Crystal record: HfW3Mo2N6 (R3)

HfW3Mo2N6 was modelled from HfNb3Mo2N6 (R3; itself made from MoN by substitution) by replacing Nb by W.

r2SCAN: meta-GGA DFT (VASP), gave the structure
PBEsol: plane-wave DFT (VASP), relaxed for itself
PET-OMat-S: machine-learned potential, relaxed for itself

Computing times, on virtual CPUs of a shared Intel Xeon server
Method | k-points | One run
r2SCAN (VASP) | 7×7×7 | not given
r2SCAN (GPAW) | 7×7×7 | 21 min on 8 CPUs
PBEsol (VASP) | 7×7×7 | not given
r2SCAN+rVV10 (VASP) | 7×7×7 | not given
PET-OMat-S | n/a | under 1 s on 1 CPU
One run is the wall time to compute the 12-atom cell from scratch, at fixed geometry with those k-points, plus any analysis of its bands, orbitals and charges, which differs between methods.

The density of states is a broadened average over interpolated bands, and can be 20% or more from the value at the Fermi level itself.

The crystal is trigonal (R3). Its primitive cell in POSCAR format:
HfW3Mo2N6
1.0
2.4894 4.3118 0
-2.4894 4.3118 0
0 -2.8745 5.7689
N W Mo Hf
6 3 2 1
Direct
0.2516 0.5844 0.7487
0.7474 0.4186 0.2516
0.9126 0.2516 0.7487
0.4186 0.0856 0.2516
0.5844 0.9126 0.7487
0.0856 0.7474 0.2516
0.0002 0.0002 0.0006
0.6669 0.6669 0.0006
0.4988 0.4988 0.4964
0.8333 0.8333 0.4998
0.1679 0.1679 0.5036
0.3328 0.3328 0.9983

At 0 K, PET-OMat-S finds it unstable, with imaginary vibration in a supercell of 48 atoms (down to 87i cm⁻¹).

Property | r2SCAN | PBEsol | PET-OMat-S
Formation energy (eV/atom) | −0.583 | −0.697 | −0.541
Volume per atom (Å³) | 10.32 | 10.14 | 10.41
Bulk modulus (GPa) | n/a | n/a | 340
Density of states within 0.4 eV of E_F (states/eV per atom) | 0.40 | 0.40 | n/a

It has no band gap in r2SCAN, and the states at the Fermi level are mainly W d and Mo d.